Relaxed structures: GeSi2N4

In GeSi2N4 at 10 GPa, every Ge atom was replaced by Ti, Zr, Hf or Pb. Each began in the structure of GeSi2N4, and the atoms and the lattice relaxed at 10 GPa within its symmetry.

GeSi2N4 (Pm), at 10 GPa, relaxed in PBEsol (VASP):
{"group": "Pm", "cell": {"a": 7.632, "b": 2.93, "c": 7.66, "beta": 119.71}, "sites": [["Ge", "1a", 0.2418, 0, 0.8342], ["Ge", "1b", 0.8252, 0.5, 0.5885], ["N", "1a", 0.332, 0, 0.3074], ["N", "1a", 0.3375, 0, 0.6613], ["N", "1a", 0.698, 0, 0.0271], ["N", "1a", 0.9757, 0, 0.6606], ["N", "1b", 0.0267, 0.5, 0.3269], ["N", "1b", 0.3009, 0.5, 0.9855], ["N", "1b", 0.6585, 0.5, 0.3209], ["N", "1b", 0.6677, 0.5, 0.7043], ["Si", "1a", 0.1703, 0, 0.4062], ["Si", "1a", 0.5948, 0, 0.7678], ["Si", "1b", 0.4057, 0.5, 0.2403], ["Si", "1b", 0.7652, 0.5, 0.169]]}

TiSi2N4 (Pm), at 10 GPa, relaxed in PBEsol (VASP):
{"group": "Pm", "cell": {"a": 7.397, "b": 2.956, "c": 7.595, "beta": 115.25}, "sites": [["N", "1a", 0.3531, 0, 0.7052], ["N", "1a", 0.3731, 0, 0.3685], ["N", "1a", 0.7095, 0, 0.0192], ["N", "1a", 0.9724, 0, 0.6297], ["N", "1b", 0.0222, 0.5, 0.299], ["N", "1b", 0.2426, 0.5, 0.9605], ["N", "1b", 0.6765, 0.5, 0.3219], ["N", "1b", 0.6838, 0.5, 0.6989], ["Si", "1a", 0.2125, 0, 0.8321], ["Si", "1a", 0.6028, 0, 0.7672], ["Si", "1b", 0.7711, 0.5, 0.1521], ["Si", "1b", 0.8246, 0.5, 0.5671], ["Ti", "1a", 0.1596, 0, 0.4382], ["Ti", "1b", 0.3962, 0.5, 0.2402]]}

HfSi2N4 (Pm), at 10 GPa, relaxed in PBEsol (VASP):
{"group": "Pm", "cell": {"a": 7.175, "b": 3.026, "c": 7.798, "beta": 113.72}, "sites": [["Hf", "1a", 0.1444, 0, 0.4397], ["Hf", "1b", 0.3822, 0.5, 0.2359], ["N", "1a", 0.3506, 0, 0.714], ["N", "1a", 0.4022, 0, 0.3999], ["N", "1a", 0.7069, 0, 0.0214], ["N", "1a", 0.9626, 0, 0.6273], ["N", "1b", 0.0463, 0.5, 0.257], ["N", "1b", 0.2188, 0.5, 0.9485], ["N", "1b", 0.6882, 0.5, 0.7116], ["N", "1b", 0.6986, 0.5, 0.3247], ["Si", "1a", 0.1988, 0, 0.8313], ["Si", "1a", 0.6046, 0, 0.7766], ["Si", "1b", 0.7823, 0.5, 0.1474], ["Si", "1b", 0.8134, 0.5, 0.5647]]}

PbSi2N4 (Pm), at 10 GPa, relaxed in PBEsol (VASP):
{"group": "Pm", "cell": {"a": 7.324, "b": 3.038, "c": 7.947, "beta": 115.33}, "sites": [["N", "1a", 0.0013, 0, 0.6616], ["N", "1a", 0.4257, 0, 0.4125], ["N", "1a", 0.68, 0, 0.972], ["N", "1a", 0.7091, 0, 0.3334], ["N", "1b", 0.1894, 0.5, 0.9993], ["N", "1b", 0.3516, 0.5, 0.7462], ["N", "1b", 0.7052, 0.5, 0.6769], ["N", "1b", 0.9732, 0.5, 0.2364], ["Pb", "1a", 0.4018, 0, 0.1308], ["Pb", "1b", 0.2588, 0.5, 0.4593], ["Si", "1a", 0.7215, 0, 0.5603], ["Si", "1a", 0.848, 0, 0.207], ["Si", "1b", 0.1229, 0.5, 0.7617], ["Si", "1b", 0.6115, 0.5, 0.8424]]}
